Relaxed structures: NbS2

Biaxial strain was applied to a sheet of NbS2 in its plane. Positive strain is tensile. Only the atoms relaxed in the strained cells.

A sheet of NbS2, +1.5% biaxial strain in its plane, relaxed in PBEsol (VASP):
3
Lattice="3.349 0 0 -1.6745 2.9003 0 0 0 16.1286" pbc="T T F"
S 1.674 0.967 6.525
Nb 0 0 8.066
S 1.674 0.967 9.607

A sheet of NbS2, +6% biaxial strain in its plane, relaxed in PBEsol (VASP):
3
Lattice="3.4975 0 0 -1.7487 3.0289 0 0 0 16.1286" pbc="T T F"
S 1.749 1.01 6.57
Nb 0 0 8.066
S 1.749 1.01 9.562
